Relaxed structures: Cd3HgSe4

In Cd3HgSe4, one Cd atom in 12 (site 1 of 3) was replaced by Ga, In or Au. All runs used one cell of 32 atoms, in which the atoms and the lattice relaxed.

Cd3HgSe4 (Pm), relaxed in r2SCAN:
{"group": "Pm", "cell": {"a": 7.098, "b": 4.349, "c": 7.525, "beta": 90.0}, "sites": [["Cd", "1a", 0.0013, 0, 0.8325], ["Cd", "1a", 0.4986, 0, 0.1663], ["Cd", "1b", 0.4998, 0.5, 0.6673], ["Hg", "1b", 0.0006, 0.5, 0.3338], ["Se", "1a", 0.3757, 0, 0.833], ["Se", "1a", 0.874, 0, 0.1645], ["Se", "1b", 0.3784, 0.5, 0.3336], ["Se", "1b", 0.875, 0.5, 0.6691]]}

Cd3HgSe4 (Pm), relaxed in r2SCAN+D4:
{"group": "Pm", "cell": {"a": 7.071, "b": 4.332, "c": 7.495, "beta": 90.0}, "sites": [["Cd", "1a", 0.0014, 0, 0.1676], ["Cd", "1a", 0.4986, 0, 0.8336], ["Cd", "1b", 0.4999, 0.5, 0.3326], ["Hg", "1b", 0.0006, 0.5, 0.6664], ["Se", "1a", 0.3757, 0, 0.167], ["Se", "1a", 0.8739, 0, 0.8356], ["Se", "1b", 0.3784, 0.5, 0.6662], ["Se", "1b", 0.8749, 0.5, 0.331]]}

Cd3HgSe4 (Pm), relaxed in HSE06:
{"group": "Pm", "cell": {"a": 7.103, "b": 4.355, "c": 7.535, "beta": 90.01}, "sites": [["Cd", "1a", 0.501, 0, 0.1665], ["Cd", "1a", 0.999, 0, 0.8327], ["Cd", "1b", 0.5003, 0.5, 0.667], ["Hg", "1b", 0.9997, 0.5, 0.3337], ["Se", "1a", 0.1252, 0, 0.1654], ["Se", "1a", 0.6241, 0, 0.8331], ["Se", "1b", 0.1247, 0.5, 0.6683], ["Se", "1b", 0.6226, 0.5, 0.3335]]}

Ga substituting for Cd (site 1 of 3) in Cd3HgSe4 (Pm), 1 in 12, relaxed in r2SCAN:
32
Lattice="-7.0242 0 7.5398 7.0169 0 7.5329 -7.0206 8.7473 0.0034" pbc="T T T"
Se -4.41 4.373 1.229
Cd 0.048 0.022 1.284
Cd -3.554 2.187 2.481
Se -0.888 2.187 2.458
Cd -3.522 6.53 2.528
Se 2.737 2.187 4.858
Se -4.406 2.187 4.995
Hg -0.053 2.187 4.978
Se -4.343 6.531 5.048
Hg -7.051 6.571 5.02
Cd -3.515 0.049 6.28
Se -0.853 0.019 6.292
Cd -3.515 4.325 6.28
Se -7.875 4.403 6.333
Se -0.853 4.355 6.292
Cd -3.52 8.742 6.252
Cd -0.056 0.002 8.806
Se 2.607 0.001 8.762
Cd -6.976 4.352 8.823
Cd -0.056 4.372 8.806
Se -4.278 0.129 8.889
Se -4.278 4.245 8.889
Se -1.027 2.187 10.046
Se -7.876 6.539 10.016
Se -0.856 6.582 10.013
Ga -3.509 2.187 10.056
Cd -3.526 6.591 10.064
Hg -0.1 2.187 12.637
Hg -7.055 6.55 12.556
Se -4.347 6.59 12.584
Cd -3.524 4.379 13.789
Se -7.879 8.718 13.869

Ga substituting for Cd (site 1 of 3) in Cd3HgSe4 (Pm), 1 in 12, relaxed in PBEsol:
32
Lattice="-6.9623 0 7.4807 6.958 0 7.4765 -6.9601 8.6702 0.0021" pbc="T T T"
Se -4.372 4.334 1.22
Cd 0.046 0.023 1.273
Se -0.878 2.168 2.446
Cd -3.523 2.168 2.464
Cd -3.491 6.47 2.51
Se 2.712 2.168 4.841
Hg -0.028 2.168 4.938
Se -4.377 2.168 4.954
Hg -6.99 6.513 4.982
Se -4.31 6.472 5.008
Se -0.842 0.022 6.239
Cd -3.483 0.051 6.228
Cd -3.483 4.284 6.228
Se -0.842 4.313 6.239
Cd -3.485 8.658 6.209
Se -7.804 4.363 6.282
Se 2.586 0.001 8.697
Cd -0.057 4.337 8.735
Cd -7.017 8.668 8.737
Se -4.243 0.112 8.811
Se -4.243 4.223 8.811
Cd -6.917 4.313 8.754
Se -7.806 6.481 9.944
Se -0.846 6.525 9.942
Ga -3.484 2.168 9.976
Se -1.003 2.168 9.968
Cd -3.493 6.535 9.989
Hg -0.104 2.168 12.522
Hg -6.992 6.492 12.461
Se -4.313 6.533 12.487
Cd -3.487 4.347 13.688
Se -7.806 8.643 13.761

Ga substituting for Cd (site 1 of 3) in Cd3HgSe4 (Pm), 1 in 12, relaxed in r2SCAN+D4:
32
Lattice="-6.9925 0 7.51 6.9855 0 7.5034 -6.989 8.7164 0.0033" pbc="T T T"
Se -4.391 4.356 1.224
Cd 0.053 0.02 1.279
Se -0.882 2.179 2.444
Cd -3.538 2.179 2.471
Cd -3.509 6.505 2.516
Se 2.725 2.179 4.84
Se -4.388 2.179 4.974
Hg -0.051 2.179 4.955
Hg -7.02 6.549 4.999
Se -4.323 6.507 5.028
Cd -3.506 8.712 6.227
Cd -3.5 0.05 6.255
Se -0.847 0.02 6.267
Cd -3.5 4.309 6.255
Se -0.847 4.338 6.267
Se -7.84 4.39 6.31
Se 2.595 0.002 8.727
Cd -0.059 0.005 8.774
Cd -6.94 4.338 8.789
Cd -0.059 4.354 8.774
Se -4.255 0.126 8.854
Se -4.255 4.232 8.854
Ga -3.495 2.179 10.015
Se -1.021 2.179 10.011
Se -7.841 6.516 9.975
Cd -3.513 6.57 10.023
Se -0.852 6.559 9.972
Hg -7.023 6.526 12.506
Se -4.327 6.567 12.535
Hg -0.101 2.179 12.591
Cd -3.51 4.362 13.734
Se -7.843 8.685 13.816

Ga substituting for Cd (site 1 of 3) in Cd3HgSe4 (Pm), 1 in 12, relaxed in HSE06:
32
Lattice="-7.1178 0 7.529 7.1133 0 7.5249 -7.1155 8.6985 0.0021" pbc="T T T"
Se -4.484 4.359 1.226
Cd 0.027 0.029 1.28
Cd -3.593 2.175 2.475
Se -0.927 2.175 2.485
Cd -3.542 6.502 2.534
Se 2.754 2.175 4.836
Se -4.473 2.175 4.989
Hg -0.004 2.175 4.98
Hg -7.108 6.523 5.017
Se -4.42 6.491 5.043
Cd -3.542 8.687 6.248
Se -0.879 0.014 6.273
Cd -3.536 0.053 6.276
Cd -3.536 4.296 6.276
Se -0.879 4.336 6.273
Se -7.997 4.362 6.312
Cd -7.091 4.32 8.809
Cd -0.043 4.351 8.782
Cd -7.158 8.697 8.784
Se -4.486 8.688 8.753
Se -4.372 0.148 8.881
Se -4.372 4.201 8.881
Ga -3.546 2.175 10.039
Se -1.073 2.175 10.033
Se -7.996 6.507 10.02
Se -0.881 6.541 10.018
Cd -3.545 6.545 10.061
Hg -7.11 6.524 12.544
Hg -0.045 2.175 12.589
Se -4.423 6.557 12.57
Cd -3.544 4.361 13.775
Se -7.999 8.685 13.839

In substituting for Cd (site 1 of 3) in Cd3HgSe4 (Pm), 1 in 12, relaxed in r2SCAN:
32
Lattice="-7.0658 0 7.5765 7.0595 0 7.5706 -7.0626 8.7753 0.003" pbc="T T T"
Se -4.41 4.383 1.255
Cd -7.076 8.773 1.278
Cd -3.547 2.194 2.504
Se -0.872 2.194 2.48
Cd -3.534 6.545 2.54
Se -4.381 2.194 5.031
Hg -0.113 2.194 5.04
Se 2.679 2.194 5.038
Hg -7.093 6.591 5.046
Se -4.38 6.581 5.051
Cd -3.532 0.007 6.275
Se -7.927 4.406 6.343
Cd -3.532 4.38 6.275
Se -0.869 4.39 6.338
Se -7.932 8.773 6.341
Cd -3.53 8.757 6.312
Se -4.38 0.004 8.843
Se 2.65 0.005 8.825
Se -4.38 4.383 8.843
Cd -0.013 4.4 8.84
Cd -7.076 8.763 8.843
Cd -7.08 4.39 8.851
In -3.546 2.194 10.107
Se -0.885 2.194 10.095
Se -7.932 6.579 10.075
Cd -3.537 6.618 10.113
Se -0.87 6.584 10.072
Hg -7.096 6.572 12.619
Se -4.383 6.582 12.625
Hg -0.028 2.194 12.706
Cd -3.533 4.405 13.886
Se -7.93 8.757 13.917

In substituting for Cd (site 1 of 3) in Cd3HgSe4 (Pm), 1 in 12, relaxed in PBEsol:
32
Lattice="-6.993 0 7.5164 6.9902 0 7.5137 -6.9916 8.7059 0.0013" pbc="T T T"
Se -4.365 4.344 1.246
Cd -7.001 8.705 1.265
Cd -3.509 2.176 2.487
Se -0.855 2.176 2.465
Cd -3.501 6.486 2.523
Se -4.351 2.176 4.988
Hg -0.087 2.176 4.994
Se 2.657 2.176 5.02
Hg -7.02 6.54 5.004
Se -4.336 6.525 5.015
Cd -3.497 0.014 6.224
Cd -3.497 4.339 6.224
Se -0.854 0.003 6.282
Se -0.854 4.35 6.282
Se -7.842 4.374 6.291
Cd -3.493 8.68 6.269
Se 2.625 0.009 8.76
Cd -7.003 4.354 8.78
Se -4.329 4.367 8.767
Cd -0.019 4.368 8.769
Se -11.321 8.691 8.768
Cd -7.01 8.691 8.771
In -3.526 2.176 10.025
Se -0.869 2.176 10.019
Se -7.848 6.524 9.999
Se -0.856 6.535 9.998
Cd -3.503 6.573 10.038
Hg -7.021 6.519 12.52
Se -4.338 6.534 12.53
Hg -0.044 2.176 12.594
Cd -3.495 4.379 13.784
Se -7.843 8.685 13.806

In substituting for Cd (site 1 of 3) in Cd3HgSe4 (Pm), 1 in 12, relaxed in r2SCAN+D4:
32
Lattice="-7.0332 0 7.548 7.0267 0 7.5419 -7.0299 8.7448 0.0031" pbc="T T T"
Se -4.389 4.365 1.251
Cd -7.039 8.741 1.273
Cd -3.528 2.186 2.494
Se -0.863 2.186 2.468
Cd -3.52 6.519 2.53
Se -4.364 2.186 5.01
Hg -0.109 2.186 5.018
Se 2.667 2.186 5.023
Hg -7.061 6.57 5.027
Se -4.36 6.557 5.033
Cd -3.518 0.008 6.25
Cd -3.518 4.364 6.25
Se -0.864 0 6.314
Se -7.89 4.393 6.319
Se -0.864 4.373 6.314
Cd -3.515 8.726 6.29
Se -4.356 0 8.807
Se 2.638 0.007 8.792
Cd -7.043 4.376 8.818
Se -4.356 4.373 8.807
Cd -0.015 4.383 8.809
Cd -7.045 8.734 8.812
Se -7.895 6.556 10.036
Se -0.866 6.562 10.033
In -3.537 2.186 10.068
Se -0.882 2.186 10.06
Cd -3.523 6.598 10.075
Hg -7.065 6.548 12.572
Se -4.363 6.56 12.578
Hg -0.033 2.186 12.656
Cd -3.519 4.391 13.835
Se -7.893 8.724 13.864

In substituting for Cd (site 1 of 3) in Cd3HgSe4 (Pm), 1 in 12, relaxed in HSE06:
32
Lattice="-7.1476 0 7.5611 7.1434 0 7.5572 -7.1455 8.7381 0.002" pbc="T T T"
Se -4.477 4.371 1.249
Cd -0.025 0.005 1.272
Cd -3.586 2.185 2.5
Se -0.91 2.185 2.497
Cd -3.557 6.522 2.541
Se -4.451 2.185 5.026
Hg -0.058 2.185 5.028
Se 2.701 2.185 4.998
Se -4.447 6.545 5.048
Hg -7.139 6.554 5.037
Cd -3.553 0.014 6.274
Se -8.036 4.378 6.319
Cd -3.553 4.355 6.274
Se -0.892 4.372 6.308
Se -8.037 8.735 6.31
Cd -3.554 8.717 6.301
Se -4.455 0.029 8.841
Se -4.455 4.34 8.841
Cd -7.173 4.365 8.833
Cd -0.005 4.388 8.809
Cd -7.15 8.719 8.81
Se -4.479 8.736 8.808
In -3.562 2.185 10.08
Se -0.923 2.185 10.076
Se -8.038 6.552 10.069
Cd -3.559 6.585 10.1
Se -0.893 6.555 10.067
Hg -7.141 6.553 12.596
Se -4.449 6.563 12.607
Hg 0.008 2.185 12.666
Cd -3.556 4.391 13.86
Se -8.038 8.729 13.879

Au substituting for Cd (site 1 of 3) in Cd3HgSe4 (Pm), 1 in 12, spin-polarized, relaxed in r2SCAN:
32
Lattice="-7.0985 0 7.4907 7.0939 0 7.4863 -7.0962 8.6731 0.0022" pbc="T T T"
Se -4.432 4.333 1.24
Cd 0.029 0.011 1.267
Cd -3.546 2.168 2.501
Se -0.893 2.168 2.499
Cd -3.559 6.517 2.484
Se 2.706 2.168 4.894
Se -4.413 2.168 5.007
Hg 0.063 2.168 5.012
Hg -7.105 6.491 5.005
Se -4.422 6.503 4.996
Cd 3.526 0.028 6.213
Se -0.904 0.002 6.257
Se -7.999 4.318 6.264
Cd -3.568 4.34 6.281
Se -0.904 4.335 6.257
Cd -10.664 8.67 6.284
Se 2.662 0.004 8.727
Se -4.427 0.036 8.778
Cd 0.005 0.008 8.752
Cd -7.07 4.326 8.757
Se -4.427 4.3 8.778
Cd 0.005 4.328 8.752
Au -3.508 2.168 9.932
Se -0.933 2.168 9.955
Se -7.993 6.502 9.97
Cd -3.561 6.492 9.972
Se -0.897 6.507 9.968
Hg 0.008 2.168 12.426
Hg -7.107 6.519 12.493
Se -4.425 6.507 12.485
Cd -3.572 4.309 13.704
Se -0.905 0.019 13.751

Au substituting for Cd (site 1 of 3) in Cd3HgSe4 (Pm), 1 in 12, spin-polarized, relaxed in PBEsol:
32
Lattice="-7.0365 0 7.4279 7.0337 0 7.4252 -7.0351 8.5951 0.0013" pbc="T T T"
Se -4.392 4.292 1.232
Cd 0.03 0.006 1.251
Cd -3.505 2.149 2.481
Se -0.875 2.149 2.479
Cd -3.528 6.462 2.458
Se 2.682 2.149 4.85
Se -4.371 2.149 4.965
Hg 0.057 2.149 4.976
Hg -7.044 6.433 4.962
Se -4.385 6.45 4.951
Se -0.894 0 6.208
Cd 3.496 0.032 6.166
Se -7.928 4.278 6.208
Cd -3.536 4.307 6.226
Se -0.894 4.297 6.208
Cd -10.571 8.586 6.228
Se -4.385 0.044 8.703
Cd 0.008 0.015 8.684
Se 2.641 0.005 8.658
Cd -7.007 4.292 8.679
Se -4.385 4.254 8.703
Cd 0.008 4.282 8.684
Au -3.494 2.149 9.856
Se -0.941 2.149 9.877
Se -7.923 6.446 9.887
Cd -3.53 6.431 9.885
Se -0.887 6.447 9.886
Hg 0.015 2.149 12.321
Se -4.387 6.443 12.378
Hg -7.045 6.459 12.389
Se -0.895 0.02 13.633
Cd -3.541 4.265 13.594

Au substituting for Cd (site 1 of 3) in Cd3HgSe4 (Pm), 1 in 12, spin-polarized, relaxed in r2SCAN+D4:
32
Lattice="-7.0757 0 7.4606 7.0664 0 7.4518 -7.071 8.6392 0.0044" pbc="T T T"
Se -4.416 4.316 1.235
Cd 0.028 0.012 1.263
Cd -3.535 2.16 2.492
Se -0.893 2.16 2.489
Cd -3.547 6.492 2.474
Se 2.692 2.16 4.869
Se -4.399 2.16 4.988
Hg 0.06 2.16 4.994
Hg -7.08 6.464 4.985
Se -4.408 6.477 4.976
Se -0.905 0 6.229
Cd 3.511 0.03 6.184
Se -7.974 4.3 6.239
Se -0.905 4.32 6.229
Cd -3.558 4.324 6.258
Cd -10.63 8.635 6.263
Se -4.415 0.037 8.744
Cd 0.005 0.006 8.713
Se 2.65 0.004 8.687
Cd -7.048 4.308 8.723
Se -4.415 4.283 8.744
Cd 0.005 4.314 8.713
Au -3.489 2.16 9.892
Se -0.926 2.16 9.908
Se -7.969 6.477 9.928
Cd -3.552 6.467 9.93
Se -0.898 6.482 9.923
Hg 0.005 2.16 12.374
Hg -7.085 6.494 12.441
Se -4.413 6.482 12.432
Cd -3.564 4.29 13.644
Se -0.907 0.019 13.691
